Relaxed structures: Hf4ZrS10

In Hf4ZrS10, one Hf atom in 12 (site 1 of 2) was replaced by V, Nb or Lu. All runs used one cell of 45 atoms, in which the atoms and the lattice relaxed.

Hf4ZrS10 (P-3m1), relaxed in BEEF-vdW (VASP):
{"group": "P-3m1", "cell": {"a": 3.659, "c": 31.386}, "sites": [["Hf", "2c", 0, 0, 0.2002], ["Hf", "2c", 0, 0, 0.4], ["S", "2d", "1/3", "2/3", 0.1543], ["S", "2d", "1/3", "2/3", 0.3542], ["S", "2d", "1/3", "2/3", 0.5541], ["S", "2d", "1/3", "2/3", 0.754], ["S", "2d", "1/3", "2/3", 0.9533], ["Zr", "1a", 0, 0, 0]]}

Hf4ZrS10 (P-3m1), relaxed in r2SCAN+D3(BJ)-ATM (our DFT code):
{"group": "P-3m1", "cell": {"a": 3.642, "c": 29.56}, "sites": [["Hf", "2c", 0, 0, 0.1999], ["Hf", "2c", 0, 0, 0.4], ["S", "2d", "1/3", "2/3", 0.0492], ["S", "2d", "1/3", "2/3", 0.2484], ["S", "2d", "1/3", "2/3", 0.4484], ["S", "2d", "1/3", "2/3", 0.6485], ["S", "2d", "1/3", "2/3", 0.8485], ["Zr", "1a", 0, 0, 0]]}

Hf4ZrS10 (P-3m1), relaxed in HSE06+D3(BJ) (our DFT code):
{"group": "P-3m1", "cell": {"a": 3.602, "c": 28.381}, "sites": [["Hf", "2c", 0, 0, 0.1997], ["Hf", "2c", 0, 0, 0.4], ["S", "2d", "1/3", "2/3", 0.1489], ["S", "2d", "1/3", "2/3", 0.3492], ["S", "2d", "1/3", "2/3", 0.5493], ["S", "2d", "1/3", "2/3", 0.7495], ["S", "2d", "1/3", "2/3", 0.9488], ["Zr", "1a", 0, 0, 0]]}

V substituting for Hf (site 1 of 2) in Hf4ZrS10 (P-3m1), 1 in 12, spin-polarized, relaxed in r2SCAN+D3(BJ) (our DFT code):
{"group": "P31m", "cell": {"a": 6.269, "c": 29.247}, "sites": [["Hf", "1a", 0, 0, 0.2018], ["Hf", "1a", 0, 0, 0.5982], ["Hf", "1a", 0, 0, 0.7995], ["Hf", "2b", "1/3", "2/3", 0.2016], ["Hf", "2b", "1/3", "2/3", 0.4], ["Hf", "2b", "1/3", "2/3", 0.5983], ["Hf", "2b", "1/3", "2/3", 0.7995], ["S", "3c", 0, 0.3192, 0.3527], ["S", "3c", 0, 0.3332, 0.1524], ["S", "3c", 0, 0.3333, 0.7502], ["S", "3c", 0, 0.3333, 0.9505], ["S", "3c", 0, 0.3336, 0.549], ["S", "3c", 0, 0.6664, 0.2509], ["S", "3c", 0, 0.6667, 0.8487], ["S", "3c", 0, 0.6667, 0.0507], ["S", "3c", 0, 0.6668, 0.6475], ["S", "3c", 0, 0.6808, 0.4472], ["V", "1a", 0, 0, 0.3999], ["Zr", "1a", 0, 0, 0.0006], ["Zr", "2b", "1/3", "2/3", 0.0006]]}

V substituting for Hf (site 1 of 2) in Hf4ZrS10 (P-3m1), 1 in 12, spin-polarized, relaxed in rVV10 (our DFT code):
{"group": "P31m", "cell": {"a": 6.333, "c": 29.15}, "sites": [["Hf", "1a", 0, 0, 0.2019], ["Hf", "1a", 0, 0, 0.5981], ["Hf", "1a", 0, 0, 0.7993], ["Hf", "2b", "1/3", "2/3", 0.2018], ["Hf", "2b", "1/3", "2/3", 0.4001], ["Hf", "2b", "1/3", "2/3", 0.5983], ["Hf", "2b", "1/3", "2/3", 0.7993], ["S", "3c", 0, 0.3188, 0.3519], ["S", "3c", 0, 0.3332, 0.1518], ["S", "3c", 0, 0.3333, 0.7492], ["S", "3c", 0, 0.3333, 0.9498], ["S", "3c", 0, 0.3336, 0.5481], ["S", "3c", 0, 0.6664, 0.2519], ["S", "3c", 0, 0.6667, 0.8494], ["S", "3c", 0, 0.6667, 0.0514], ["S", "3c", 0, 0.6668, 0.6483], ["S", "3c", 0, 0.6813, 0.4481], ["V", "1a", 0, 0, 0.3999], ["Zr", "1a", 0, 0, 0.0006], ["Zr", "2b", "1/3", "2/3", 0.0006]]}

V substituting for Hf (site 1 of 2) in Hf4ZrS10 (P-3m1), 1 in 12, spin-polarized, relaxed in BEEF-vdW (VASP):
{"group": "P31m", "cell": {"a": 6.308, "c": 31.315}, "sites": [["Hf", "1a", 0, 0, 0.2016], ["Hf", "1a", 0, 0, 0.5986], ["Hf", "1a", 0, 0, 0.7994], ["Hf", "2b", "1/3", "2/3", 0.2015], ["Hf", "2b", "1/3", "2/3", 0.4], ["Hf", "2b", "1/3", "2/3", 0.5987], ["Hf", "2b", "1/3", "2/3", 0.7994], ["S", "3c", 0, 0.3194, 0.3556], ["S", "3c", 0, 0.3333, 0.1553], ["S", "3c", 0, "1/3", 0.9534], ["S", "3c", 0, 0.3333, 0.7531], ["S", "3c", 0, 0.3334, 0.5524], ["S", "3c", 0, 0.6666, 0.2477], ["S", "3c", 0, "2/3", 0.0475], ["S", "3c", 0, 0.6667, 0.8456], ["S", "3c", 0, 0.6667, 0.6449], ["S", "3c", 0, 0.6806, 0.4444], ["V", "1a", 0, 0, 0.4], ["Zr", "1a", 0, 0, 0.0005], ["Zr", "2b", "1/3", "2/3", 0.0005]]}

V substituting for Hf (site 1 of 2) in Hf4ZrS10 (P-3m1), 1 in 12, spin-polarized, relaxed in r2SCAN+D3(BJ)-ATM (our DFT code):
{"group": "P31m", "cell": {"a": 6.276, "c": 29.45}, "sites": [["Hf", "1a", 0, 0, 0.2017], ["Hf", "1a", 0, 0, 0.5983], ["Hf", "1a", 0, 0, 0.7995], ["Hf", "2b", "1/3", "2/3", 0.2016], ["Hf", "2b", "1/3", "2/3", 0.4], ["Hf", "2b", "1/3", "2/3", 0.5984], ["Hf", "2b", "1/3", "2/3", 0.7995], ["S", "3c", 0, 0.3193, 0.353], ["S", "3c", 0, 0.3332, 0.1527], ["S", "3c", 0, "1/3", 0.7506], ["S", "3c", 0, 0.3333, 0.9509], ["S", "3c", 0, 0.3335, 0.5495], ["S", "3c", 0, 0.6665, 0.2505], ["S", "3c", 0, 0.6667, 0.8484], ["S", "3c", 0, 0.6667, 0.0503], ["S", "3c", 0, 0.6668, 0.6472], ["S", "3c", 0, 0.6807, 0.4469], ["V", "1a", 0, 0, 0.3999], ["Zr", "1a", 0, 0, 0.0006], ["Zr", "2b", "1/3", "2/3", 0.0006]]}

Nb substituting for Hf (site 1 of 2) in Hf4ZrS10 (P-3m1), 1 in 12, spin-polarized, relaxed in r2SCAN+D3(BJ) (our DFT code):
{"group": "P31m", "cell": {"a": 6.279, "c": 29.327}, "sites": [["Hf", "1a", 0, 0, 0.2007], ["Hf", "1a", 0, 0, 0.5993], ["Hf", "1a", 0, 0, 0.7998], ["Hf", "2b", "1/3", "2/3", 0.2007], ["Hf", "2b", "1/3", "2/3", 0.4], ["Hf", "2b", "1/3", "2/3", 0.5993], ["Hf", "2b", "1/3", "2/3", 0.7998], ["Nb", "1a", 0, 0, 0.4], ["S", "3c", 0, 0.3289, 0.3513], ["S", "3c", 0, 0.3333, 0.1516], ["S", "3c", 0, "1/3", 0.7508], ["S", "3c", 0, 0.3333, 0.9504], ["S", "3c", 0, 0.3334, 0.5503], ["S", "3c", 0, 0.6666, 0.2497], ["S", "3c", 0, 0.6667, 0.8488], ["S", "3c", 0, "2/3", 0.0501], ["S", "3c", 0, 0.6667, 0.6483], ["S", "3c", 0, 0.6711, 0.4487], ["Zr", "1a", 0, 0, 0.0002], ["Zr", "2b", "1/3", "2/3", 0.0003]]}

Nb substituting for Hf (site 1 of 2) in Hf4ZrS10 (P-3m1), 1 in 12, spin-polarized, relaxed in rVV10 (our DFT code):
{"group": "P31m", "cell": {"a": 6.337, "c": 29.249}, "sites": [["Hf", "1a", 0, 0, 0.2007], ["Hf", "1a", 0, 0, 0.5993], ["Hf", "1a", 0, 0, 0.7997], ["Hf", "2b", "1/3", "2/3", 0.2007], ["Hf", "2b", "1/3", "2/3", 0.4], ["Hf", "2b", "1/3", "2/3", 0.5993], ["Hf", "2b", "1/3", "2/3", 0.7997], ["Nb", "1a", 0, 0, 0.4], ["S", "3c", 0, 0.3276, 0.3503], ["S", "3c", 0, 0.3333, 0.1509], ["S", "3c", 0, "1/3", 0.7498], ["S", "3c", 0, 0.3333, 0.9497], ["S", "3c", 0, 0.3334, 0.5494], ["S", "3c", 0, 0.6666, 0.2506], ["S", "3c", 0, 0.6667, 0.8496], ["S", "3c", 0, 0.6667, 0.0508], ["S", "3c", 0, 0.6667, 0.6492], ["S", "3c", 0, 0.6724, 0.4497], ["Zr", "1a", 0, 0, 0.0002], ["Zr", "2b", "1/3", "2/3", 0.0002]]}

Nb substituting for Hf (site 1 of 2) in Hf4ZrS10 (P-3m1), 1 in 12, spin-polarized, relaxed in BEEF-vdW (VASP):
{"group": "P31m", "cell": {"a": 6.316, "c": 31.385}, "sites": [["Hf", "1a", 0, 0, 0.2006], ["Hf", "1a", 0, 0, 0.5996], ["Hf", "1a", 0, 0, 0.7997], ["Hf", "2b", "1/3", "2/3", 0.2006], ["Hf", "2b", "1/3", "2/3", 0.4001], ["Hf", "2b", "1/3", "2/3", 0.5996], ["Hf", "2b", "1/3", "2/3", 0.7997], ["Nb", "1a", 0, 0, 0.4001], ["S", "3c", 0, 0.3285, 0.3543], ["S", "3c", 0, 0.3333, 0.1545], ["S", "3c", 0, 0.3333, 0.9532], ["S", "3c", 0, 0.3333, 0.7536], ["S", "3c", 0, 0.3334, 0.5536], ["S", "3c", 0, 0.6666, 0.2466], ["S", "3c", 0, 0.6667, 0.0469], ["S", "3c", 0, "2/3", 0.8457], ["S", "3c", 0, 0.6667, 0.6457], ["S", "3c", 0, 0.6715, 0.4459], ["Zr", "1a", 0, 0, 0], ["Zr", "2b", "1/3", "2/3", 0]]}

Nb substituting for Hf (site 1 of 2) in Hf4ZrS10 (P-3m1), 1 in 12, spin-polarized, relaxed in r2SCAN+D3(BJ)-ATM (our DFT code):
{"group": "P31m", "cell": {"a": 6.287, "c": 29.531}, "sites": [["Hf", "1a", 0, 0, 0.2006], ["Hf", "1a", 0, 0, 0.5994], ["Hf", "1a", 0, 0, 0.7998], ["Hf", "2b", "1/3", "2/3", 0.2006], ["Hf", "2b", "1/3", "2/3", 0.4], ["Hf", "2b", "1/3", "2/3", 0.5994], ["Hf", "2b", "1/3", "2/3", 0.7998], ["Nb", "1a", 0, 0, 0.4], ["S", "3c", 0, 0.3289, 0.3516], ["S", "3c", 0, 0.3333, 0.1519], ["S", "3c", 0, 0.3333, 0.7512], ["S", "3c", 0, 0.3333, 0.9507], ["S", "3c", 0, 0.3334, 0.5507], ["S", "3c", 0, 0.6666, 0.2493], ["S", "3c", 0, "2/3", 0.8485], ["S", "3c", 0, 0.6667, 0.0497], ["S", "3c", 0, 0.6667, 0.648], ["S", "3c", 0, 0.6711, 0.4483], ["Zr", "1a", 0, 0, 0.0002], ["Zr", "2b", "1/3", "2/3", 0.0002]]}

Lu substituting for Hf (site 1 of 2) in Hf4ZrS10 (P-3m1), 1 in 12, relaxed in r2SCAN+D3(BJ) (our DFT code):
{"group": "P31m", "cell": {"a": 6.325, "c": 29.056}, "sites": [["Hf", "1a", 0, 0, 0.2015], ["Hf", "1a", 0, 0, 0.5985], ["Hf", "1a", 0, 0, 0.7994], ["Hf", "2b", "1/3", "2/3", 0.2015], ["Hf", "2b", "1/3", "2/3", 0.4], ["Hf", "2b", "1/3", "2/3", 0.5985], ["Hf", "2b", "1/3", "2/3", 0.7994], ["Lu", "1a", 0, 0, 0.4], ["S", "3c", 0, 0.3333, 0.5496], ["S", "3c", 0, 0.3333, 0.9507], ["S", "3c", 0, 0.3333, 0.7504], ["S", "3c", 0, 0.3334, 0.1523], ["S", "3c", 0, 0.3459, 0.35], ["S", "3c", 0, 0.6541, 0.45], ["S", "3c", 0, 0.6666, 0.6477], ["S", "3c", 0, 0.6667, 0.0505], ["S", "3c", 0, "2/3", 0.8485], ["S", "3c", 0, 0.6667, 0.2503], ["Zr", "1a", 0, 0, 0.0006], ["Zr", "2b", "1/3", "2/3", 0.0006]]}

Lu substituting for Hf (site 1 of 2) in Hf4ZrS10 (P-3m1), 1 in 12, relaxed in rVV10 (our DFT code):
{"group": "P31m", "cell": {"a": 6.39, "c": 29.01}, "sites": [["Hf", "1a", 0, 0, 0.2013], ["Hf", "1a", 0, 0, 0.5988], ["Hf", "1a", 0, 0, 0.7994], ["Hf", "2b", "1/3", "2/3", 0.2013], ["Hf", "2b", "1/3", "2/3", 0.4], ["Hf", "2b", "1/3", "2/3", 0.5988], ["Hf", "2b", "1/3", "2/3", 0.7994], ["Lu", "1a", 0, 0, 0.4], ["S", "3c", 0, 0.3333, 0.5492], ["S", "3c", 0, 0.3333, 0.9499], ["S", "3c", 0, 0.3333, 0.7497], ["S", "3c", 0, 0.3334, 0.1513], ["S", "3c", 0, 0.3459, 0.3492], ["S", "3c", 0, 0.6541, 0.4508], ["S", "3c", 0, 0.6666, 0.6487], ["S", "3c", 0, 0.6667, 0.051], ["S", "3c", 0, 0.6667, 0.8493], ["S", "3c", 0, 0.6667, 0.2509], ["Zr", "1a", 0, 0, 0.0005], ["Zr", "2b", "1/3", "2/3", 0.0005]]}

Lu substituting for Hf (site 1 of 2) in Hf4ZrS10 (P-3m1), 1 in 12, relaxed in BEEF-vdW (VASP):
{"group": "P31m", "cell": {"a": 6.369, "c": 31.091}, "sites": [["Hf", "1a", 0, 0, 0.202], ["Hf", "1a", 0, 0, 0.598], ["Hf", "1a", 0, 0, 0.7991], ["Hf", "2b", "1/3", "2/3", 0.202], ["Hf", "2b", "1/3", "2/3", 0.4], ["Hf", "2b", "1/3", "2/3", 0.598], ["Hf", "2b", "1/3", "2/3", 0.7991], ["Lu", "1a", 0, 0, 0.4002], ["S", "3c", 0, 0.3333, 0.5521], ["S", "3c", 0, 0.3333, 0.753], ["S", "3c", 0, 0.3333, 0.954], ["S", "3c", 0, 0.3333, 0.1559], ["S", "3c", 0, 0.347, 0.353], ["S", "3c", 0, 0.6524, 0.4471], ["S", "3c", 0, 0.6667, 0.6441], ["S", "3c", 0, "2/3", 0.0477], ["S", "3c", 0, 0.6667, 0.8452], ["S", "3c", 0, 0.6667, 0.2479], ["Zr", "1a", 0, 0, 0.0008], ["Zr", "2b", "1/3", "2/3", 0.0008]]}

Lu substituting for Hf (site 1 of 2) in Hf4ZrS10 (P-3m1), 1 in 12, relaxed in r2SCAN+D3(BJ)-ATM (our DFT code):
{"group": "P31m", "cell": {"a": 6.332, "c": 29.261}, "sites": [["Hf", "1a", 0, 0, 0.2018], ["Hf", "1a", 0, 0, 0.5982], ["Hf", "1a", 0, 0, 0.7993], ["Hf", "2b", "1/3", "2/3", 0.2018], ["Hf", "2b", "1/3", "2/3", 0.4], ["Hf", "2b", "1/3", "2/3", 0.5982], ["Hf", "2b", "1/3", "2/3", 0.7993], ["Lu", "1a", 0, 0, 0.4], ["S", "3c", 0, 0.3333, 0.5497], ["S", "3c", 0, "1/3", 0.7506], ["S", "3c", 0, "1/3", 0.9512], ["S", "3c", 0, 0.3334, 0.153], ["S", "3c", 0, 0.3459, 0.3503], ["S", "3c", 0, 0.654, 0.4496], ["S", "3c", 0, 0.6666, 0.647], ["S", "3c", 0, 0.6667, 0.8481], ["S", "3c", 0, "2/3", 0.0502], ["S", "3c", 0, 0.6667, 0.2503], ["Zr", "1a", 0, 0, 0.0007], ["Zr", "2b", "1/3", "2/3", 0.0007]]}
